Relaxed structures: CeSF

Biaxial strain was applied to CeSF in the (001) plane. Positive strain is tensile. The atoms and the rest of the lattice relaxed, so that the only stress is the imposed one.

CeSF (P4/nmm), -0.75% biaxial strain in the (001) plane, spin-polarized, relaxed in PBEsol (VASP):
{"group": "P4/nmm", "origin": 2, "cell": {"a": 3.852, "c": 6.943}, "sites": [["Ce", "2c", 0.25, 0.25, 0.765], ["F", "2a", 0.25, 0.75, 0], ["S", "2c", 0.25, 0.25, 0.3534]]}

CeSF (P4/nmm), +0.75% biaxial strain in the (001) plane, spin-polarized, relaxed in PBEsol (VASP):
{"group": "P4/nmm", "origin": 2, "cell": {"a": 3.91, "c": 6.851}, "sites": [["Ce", "2c", 0.25, 0.25, 0.7649], ["F", "2a", 0.25, 0.75, 0], ["S", "2c", 0.25, 0.25, 0.3513]]}

CeSF (P4/nmm), +1.5% biaxial strain in the (001) plane, spin-polarized, relaxed in PBEsol (VASP):
{"group": "P4/nmm", "origin": 2, "cell": {"a": 3.939, "c": 6.805}, "sites": [["Ce", "2c", 0.25, 0.25, 0.765], ["F", "2a", 0.25, 0.75, 0], ["S", "2c", 0.25, 0.25, 0.3502]]}

CeSF (P4/nmm), +1.5% biaxial strain in the (001) plane, other dimensions held, spin-polarized, relaxed in PBEsol (VASP):
{"group": "P4/nmm", "origin": 2, "cell": {"a": 3.939, "c": 6.897}, "sites": [["Ce", "2c", 0.25, 0.25, 0.7654], ["F", "2a", 0.25, 0.75, 0], ["S", "2c", 0.25, 0.25, 0.3512]]}
